Relaxed structures: Y2TeSe

One point defect at a time was put into Y2TeSe: Se vacancy; Y vacancy (next to 4 Se and 2 Te); Se-on-Te antisite. The perfect cell has 32 atoms. Its lattice was held, and the atoms relaxed.

Y2TeSe (P4mm), relaxed in r2SCAN:
{"group": "P4mm", "cell": {"a": 4.142, "c": 6.265}, "sites": [["Se", "1b", 0.5, 0.5, 0.924], ["Te", "1a", 0, 0, 0.4914], ["Y", "1a", 0, 0, 0.9964], ["Y", "1b", 0.5, 0.5, 0.3842]]}

A neutral Se vacancy in Y2TeSe (P4mm), 32-atom cell, relaxed in r2SCAN:
{"group": "I4mm", "cell": {"a": 11.715, "c": 12.529}, "sites": [["Se", "2a", 0, 0, 0.9606], ["Se", "4b", 0, 0.5, 0.4715], ["Se", "8c", 0.2485, 0.2485, 0.9613], ["Te", "8d", 0, 0.2477, 0.2468], ["Te", "8d", 0, 0.2478, 0.7453], ["Y", "2a", 0, 0, 0.1892], ["Y", "2a", 0, 0, 0.6715], ["Y", "4b", 0, 0.5, 0.2014], ["Y", "8c", 0.2489, 0.2489, 0.6912], ["Y", "8d", 0, 0.2475, 0.9991], ["Y", "8d", 0, 0.2506, 0.4956]]}

A neutral Se vacancy in Y2TeSe (P4mm), 32-atom cell, relaxed in PBEsol:
{"group": "I4mm", "cell": {"a": 11.577, "c": 12.27}, "sites": [["Se", "2a", 0, 0, 0.9561], ["Se", "4b", 0, 0.5, 0.4696], ["Se", "8c", 0.2492, 0.2492, 0.9594], ["Te", "8d", 0, 0.2471, 0.2473], ["Te", "8d", 0, 0.2477, 0.7461], ["Y", "2a", 0, 0, 0.1886], ["Y", "2a", 0, 0, 0.6769], ["Y", "4b", 0, 0.5, 0.2039], ["Y", "8c", 0.249, 0.249, 0.6927], ["Y", "8d", 0, 0.248, 0.9979], ["Y", "8d", 0, 0.2538, 0.4954]]}

A neutral Y vacancy (next to 4 Se and 2 Te) in Y2TeSe (P4mm), 32-atom cell, relaxed in r2SCAN:
{"group": "I4mm", "cell": {"a": 11.715, "c": 12.529}, "sites": [["Se", "8d", 0, 0.249, 0.4668], ["Se", "8d", 0, 0.2542, 0.9638], ["Te", "2a", 0, 0, 0.239], ["Te", "2a", 0, 0, 0.7466], ["Te", "4b", 0, 0.5, 0.2455], ["Te", "8c", 0.2485, 0.2485, 0.2413], ["Y", "2a", 0, 0, 0.4959], ["Y", "4b", 0, 0.5, 0.4984], ["Y", "8c", 0.2499, 0.2499, 0.4939], ["Y", "8d", 0, 0.2492, 0.6988], ["Y", "8d", 0, 0.253, 0.1897]]}

A neutral Y vacancy (next to 4 Se and 2 Te) in Y2TeSe (P4mm), 32-atom cell, relaxed in PBEsol:
{"group": "I4mm", "cell": {"a": 11.577, "c": 12.27}, "sites": [["Se", "8d", 0, 0.2494, 0.4648], ["Se", "8d", 0, 0.2527, 0.9621], ["Te", "2a", 0, 0, 0.2396], ["Te", "2a", 0, 0, 0.7525], ["Te", "4b", 0, 0.5, 0.2447], ["Te", "8c", 0.2487, 0.2487, 0.2419], ["Y", "2a", 0, 0, 0.4971], ["Y", "4b", 0, 0.5, 0.496], ["Y", "8c", 0.2496, 0.2496, 0.4931], ["Y", "8d", 0, 0.2483, 0.7005], ["Y", "8d", 0, 0.252, 0.1915]]}

A neutral Se-on-Te antisite in Y2TeSe (P4mm), 32-atom cell, relaxed in r2SCAN:
{"group": "I4mm", "cell": {"a": 11.715, "c": 12.529}, "sites": [["Se", "2a", 0, 0, 0.2423], ["Se", "8d", 0, 0.2494, 0.9673], ["Se", "8d", 0, 0.2509, 0.458], ["Te", "2a", 0, 0, 0.7454], ["Te", "4b", 0, 0.5, 0.2405], ["Te", "8c", 0.2486, 0.2486, 0.7462], ["Y", "2a", 0, 0, 0.0057], ["Y", "2a", 0, 0, 0.4919], ["Y", "4b", 0, 0.5, 0.4938], ["Y", "8c", 0.2494, 0.2494, 0.9987], ["Y", "8d", 0, 0.2406, 0.1993], ["Y", "8d", 0, 0.2484, 0.688]]}

A neutral Se-on-Te antisite in Y2TeSe (P4mm), 32-atom cell, relaxed in PBEsol:
{"group": "I4mm", "cell": {"a": 11.577, "c": 12.27}, "sites": [["Se", "2a", 0, 0, 0.241], ["Se", "8d", 0, 0.249, 0.9642], ["Se", "8d", 0, 0.2508, 0.457], ["Te", "2a", 0, 0, 0.7443], ["Te", "4b", 0, 0.5, 0.2436], ["Te", "8c", 0.2487, 0.2487, 0.7477], ["Y", "2a", 0, 0, 0.0033], ["Y", "2a", 0, 0, 0.4879], ["Y", "4b", 0, 0.5, 0.495], ["Y", "8c", 0.2496, 0.2496, 0.9986], ["Y", "8d", 0, 0.2415, 0.2001], ["Y", "8d", 0, 0.2496, 0.69]]}
